Relaxed structures: Y2ScGa6

Films of Y2ScGa6 with (10-10) faces were cut to different thicknesses. Each has the bulk's composition, and bare surfaces. Indices refer to the conventional cell of the ordered crystal (P6/mmm). On the hexagonal axes of the simpler crystal in which Sc and Y aren't told apart, (10-10) is of the type {11-20}. The in-plane lattice was held at the bulk's, and all atoms relaxed.

Y2ScGa6 (P6/mmm), relaxed in PBEsol:
{"group": "P6/mmm", "cell": {"a": 7.315, "c": 3.704}, "sites": [["Ga", "6k", 0, 0.3305, 0.5], ["Sc", "1a", 0, 0, 0], ["Y", "2c", "1/3", "2/3", 0]]}

The (10-10) surface of Y2ScGa6 (P6/mmm), 6.3 Å film, relaxed in PBEsol:
9
Lattice="7.3146 0 0 0 3.7038 0 0 0 17.2231" pbc="T T F"
Ga 2.411 1.852 6.315
Ga 4.904 1.852 6.315
Y 0 0 6.53
Sc 3.657 0 8.612
Ga 1.297 1.852 8.612
Ga 6.018 1.852 8.612
Y 0 0 10.693
Ga 2.411 1.852 10.908
Ga 4.904 1.852 10.908

The (10-10) surface of Y2ScGa6 (P6/mmm), 12.7 Å film, relaxed in PBEsol:
18
Lattice="7.3146 0 0 0 3.7038 0 0 0 23.5578" pbc="T T F"
Ga 2.413 1.852 6.268
Ga 4.901 1.852 6.268
Y 0 0 6.475
Ga 1.276 1.852 8.534
Ga 6.039 1.852 8.534
Sc 3.657 0 8.624
Y 0 0 10.71
Ga 2.438 1.852 10.69
Ga 4.876 1.852 10.69
Y 3.657 0 12.848
Ga 1.219 1.852 12.868
Ga 6.096 1.852 12.868
Sc 0 0 14.933
Ga 2.381 1.852 15.024
Ga 4.933 1.852 15.024
Y 3.657 0 17.083
Ga 1.244 1.852 17.29
Ga 6.071 1.852 17.29

The (10-10) surface of Y2ScGa6 (P6/mmm), 19.0 Å film, relaxed in PBEsol:
27
Lattice="7.3146 0 0 0 3.7038 0 0 0 29.8924" pbc="T T F"
Ga 2.415 1.852 6.238
Ga 4.9 1.852 6.238
Y 0 0 6.46
Ga 1.283 1.852 8.515
Ga 6.031 1.852 8.515
Sc 3.657 0 8.63
Y 0 0 10.689
Ga 2.437 1.852 10.676
Ga 4.877 1.852 10.676
Y 3.657 0 12.823
Ga 1.211 1.852 12.844
Ga 6.104 1.852 12.844
Sc 0 0 14.946
Ga 2.416 1.852 14.946
Ga 4.898 1.852 14.946
Ga 1.211 1.852 17.048
Ga 6.104 1.852 17.048
Y 3.657 0 17.069
Y 0 0 19.203
Ga 2.437 1.852 19.216
Ga 4.877 1.852 19.216
Sc 3.657 0 21.263
Ga 1.283 1.852 21.378
Ga 6.031 1.852 21.378
Y 0 0 23.433
Ga 2.415 1.852 23.655
Ga 4.9 1.852 23.655
